Relaxed structures: Ga2CO

Films of Ga2CO with (11-20) faces were cut to different thicknesses. Each has the bulk's composition, and bare surfaces. The in-plane lattice was held at the bulk's, and all atoms relaxed.

Ga2CO (P3m1), relaxed in PBEsol (VASP):
{"group": "P3m1", "cell": {"a": 3.301, "c": 5.227}, "sites": [["C", "1a", 0, 0, 0.8871], ["Ga", "1a", 0, 0, 0.5165], ["Ga", "1c", "2/3", "1/3", 0.9712], ["O", "1c", "2/3", "1/3", 0.3752]]}

The (11-20) surface of Ga2CO (P3m1), 5.0 Å film, relaxed in PBEsol (VASP):
12
Lattice="5.2273 0 0 0 5.7167 0 0 0 16.3005" pbc="T T F"
C 0.584 2.808 6.34
Ga 2.441 3.04 6.621
Ga 0.06 4.605 6.721
O 3.37 4.687 6.731
Ga 2.602 0.049 8.15
C 0.66 0.09 8.15
O 3.294 1.912 8.15
Ga 0.135 1.971 8.15
Ga 0.06 4.605 9.579
O 3.37 4.687 9.569
Ga 2.441 3.04 9.68
C 0.584 2.808 9.961

The (11-20) surface of Ga2CO (P3m1), 6.6 Å film, relaxed in PBEsol (VASP):
16
Lattice="5.2273 0 0 0 5.7167 0 0 0 17.9507" pbc="T T F"
C 0.585 2.83 6.304
Ga 2.432 3.01 6.639
Ga 0.077 4.585 6.82
O 3.378 4.626 6.895
Ga 0.132 1.96 8.043
O 3.281 1.914 8.115
Ga 2.558 0.047 8.162
C 0.624 0.084 8.193
C 0.624 2.942 9.758
Ga 2.558 2.905 9.789
O 3.281 4.773 9.836
Ga 0.132 4.818 9.907
Ga 0.077 1.727 11.13
O 3.378 1.767 11.056
Ga 2.432 0.152 11.311
C 0.585 5.688 11.647

The (11-20) surface of Ga2CO (P3m1), 8.3 Å film, relaxed in PBEsol (VASP):
20
Lattice="5.2273 0 0 0 5.7167 0 0 0 19.6009" pbc="T T F"
C 0.579 2.8 6.326
Ga 2.426 2.998 6.649
Ga 0.077 4.572 6.784
O 3.382 4.607 6.887
C 0.637 0.084 8.135
Ga 0.136 1.959 8.098
Ga 2.565 0.034 8.163
O 3.274 1.905 8.209
C 0.573 2.908 9.8
Ga 2.522 2.888 9.8
Ga 0.149 4.827 9.8
O 3.276 4.817 9.8
Ga 2.565 0.034 11.438
O 3.274 1.905 11.392
C 0.637 0.084 11.466
Ga 0.136 1.959 11.503
O 3.382 4.607 12.714
Ga 0.077 4.572 12.817
Ga 2.426 2.998 12.952
C 0.579 2.8 13.275

The (11-20) surface of Ga2CO (P3m1), 9.9 Å film, relaxed in PBEsol (VASP):
24
Lattice="5.2273 0 0 0 5.7167 0 0 0 21.2512" pbc="T T F"
C 0.58 2.797 6.314
Ga 2.429 2.982 6.648
Ga 0.083 4.563 6.796
O 3.386 4.583 6.94
Ga 0.134 1.947 8.076
Ga 2.559 0.028 8.185
C 0.631 0.073 8.151
O 3.276 1.89 8.207
C 0.585 2.915 9.758
Ga 2.524 2.888 9.797
Ga 0.148 4.826 9.835
O 3.268 4.808 9.877
Ga 0.148 1.968 11.416
O 3.268 1.95 11.375
Ga 2.524 0.029 11.454
C 0.585 0.056 11.493
O 3.276 4.749 13.044
C 0.631 2.932 13.1
Ga 2.559 2.887 13.066
Ga 0.134 4.805 13.176
O 3.386 1.725 14.312
Ga 0.083 1.704 14.455
Ga 2.429 0.124 14.603
C 0.58 5.655 14.937
